Relaxed structures: InAl4P5

In InAl4P5, every P atom was replaced by N or Sb. Each began in the structure of InAl4P5, and the atoms and the lattice relaxed within its symmetry.

InAl4P5 (I-4), relaxed in PBEsol (our DFT code):
{"group": "I-4", "cell": {"a": 8.764, "c": 5.549}, "sites": [["Al", "8g", 0.0995, 0.1965, 0.2506], ["In", "2d", 0, 0.5, 0.75], ["P", "2a", 0, 0, 0], ["P", "8g", 0.1061, 0.7095, 0.4836]]}

InAl4P5 (I-4), relaxed in LDA (VASP):
{"group": "I-4", "cell": {"a": 8.716, "c": 5.518}, "sites": [["Al", "8g", 0.0995, 0.1967, 0.2505], ["In", "2d", 0, 0.5, 0.75], ["P", "2a", 0, 0, 0], ["P", "8g", 0.1059, 0.7093, 0.4841]]}

InAl4N5 (I-4), relaxed in PBEsol (our DFT code):
{"group": "I-4", "cell": {"a": 7.088, "c": 4.503}, "sites": [["Al", "8g", 0.0982, 0.195, 0.2515], ["In", "2d", 0, 0.5, 0.75], ["N", "2a", 0, 0, 0], ["N", "8g", 0.1115, 0.7173, 0.4716]]}

InAl4N5 (I-4), relaxed in LDA (VASP):
{"group": "I-4", "cell": {"a": 7.04, "c": 4.473}, "sites": [["Al", "8g", 0.0982, 0.195, 0.2514], ["In", "2d", 0, 0.5, 0.75], ["N", "2a", 0, 0, 0], ["N", "8g", 0.1115, 0.7172, 0.4718]]}

InAl4Sb5 (I-4), relaxed in LDA (VASP):
{"group": "I-4", "cell": {"a": 9.787, "c": 6.193}, "sites": [["Al", "8g", 0.0998, 0.1973, 0.2502], ["In", "2d", 0, 0.5, 0.75], ["Sb", "2a", 0, 0, 0], ["Sb", "8g", 0.1042, 0.7069, 0.4879]]}
